Relaxed structures: ZnSnN2

The Sn and Zn atoms of ZnSnN2 were arranged in different patterns on the sites that they share. All patterns used one cell of 16 atoms with 8 of these sites, and the atoms and the lattice relaxed.

ZnSnN2 (Pna21), relaxed in LAK (VASP):
{"group": "Pna2_1", "cell": {"a": 5.912, "b": 6.822, "c": 5.533}, "sites": [["N", "4a", 0.0802, 0.6239, 0.1176], ["N", "4a", 0.082, 0.1262, 0.1177], ["Sn", "4a", 0.087, 0.6251, 0.4948], ["Zn", "4a", 0.0835, 0.1248, 0.4959]]}

ZnSnN2 (Pmc21), relaxed in r2SCAN (VASP):
{"group": "Pmc2_1", "cell": {"a": 3.378, "b": 5.828, "c": 5.48}, "sites": [["N", "2a", 0, 0.3388, 0.6175], ["N", "2b", 0.5, 0.1659, 0.1121], ["Sn", "2b", 0.5, 0.1722, 0.4909], ["Zn", "2a", 0, 0.3324, 0.992]]}

ZnSnN2 (Pmc21), relaxed in PBEsol (GPAW):
{"group": "Pmc2_1", "cell": {"a": 3.364, "b": 5.799, "c": 5.459}, "sites": [["N", "2a", 0, 0.3403, 0.6187], ["N", "2b", 0.5, 0.1668, 0.1111], ["Sn", "2b", 0.5, 0.1727, 0.4907], ["Zn", "2a", 0, 0.3315, 0.992]]}

ZnSnN2 (Pmc21), relaxed in LAK (VASP):
{"group": "Pmc2_1", "cell": {"a": 3.409, "b": 5.9, "c": 5.534}, "sites": [["N", "2a", 0, 0.3358, 0.6149], ["N", "2b", 0.5, 0.1638, 0.114], ["Sn", "2b", 0.5, 0.1708, 0.4909], ["Zn", "2a", 0, 0.3333, 0.9926]]}

ZnSnN2 (Pmn21), relaxed in r2SCAN (VASP):
{"group": "Pmn2_1", "cell": {"a": 3.398, "b": 5.852, "c": 5.49}, "sites": [["N", "2a", 0, 0.5781, 0.6141], ["N", "2a", 0, 0.9315, 0.1159], ["Sn", "2a", 0, 0.6072, 0.9985], ["Zn", "2a", 0, 0.9283, 0.4838]]}

ZnSnN2 (Pmn21), relaxed in PBEsol (GPAW):
{"group": "Pmn2_1", "cell": {"a": 3.384, "b": 5.812, "c": 5.47}, "sites": [["N", "2a", 0, 0.5798, 0.613], ["N", "2a", 0, 0.9339, 0.1169], ["Sn", "2a", 0, 0.608, 0.9984], ["Zn", "2a", 0, 0.927, 0.4841]]}

ZnSnN2 (Pmn21), relaxed in LAK (VASP):
{"group": "Pmn2_1", "cell": {"a": 3.431, "b": 5.938, "c": 5.537}, "sites": [["N", "2a", 0, 0.5759, 0.6163], ["N", "2a", 0, 0.9263, 0.1135], ["Sn", "2a", 0, 0.6051, 0.9995], ["Zn", "2a", 0, 0.9309, 0.4831]]}
